Relaxed structures: Ca2ZnN2

In Ca2ZnN2, every Ca atom was replaced by Sr or Ba. Each began in the structure of Ca2ZnN2, and the atoms and the lattice relaxed within its symmetry.

Ba2ZnN2 (I4/mmm), relaxed in PBEsol (VASP):
{"group": "I4/mmm", "cell": {"a": 4.124, "c": 12.813}, "sites": [["Ba", "4e", 0, 0, 0.3445], ["N", "4e", 0, 0, 0.1422], ["Zn", "2a", 0, 0, 0]]}

Sr2ZnN2 (I4/mmm), held on the lattice of Ca2ZnN2, relaxed in PBEsol (VASP):
{"group": "I4/mmm", "cell": {"a": 3.55, "c": 12.462}, "sites": [["N", "4e", 0, 0, 0.1434], ["Sr", "4e", 0, 0, 0.3427], ["Zn", "2a", 0, 0, 0]]}
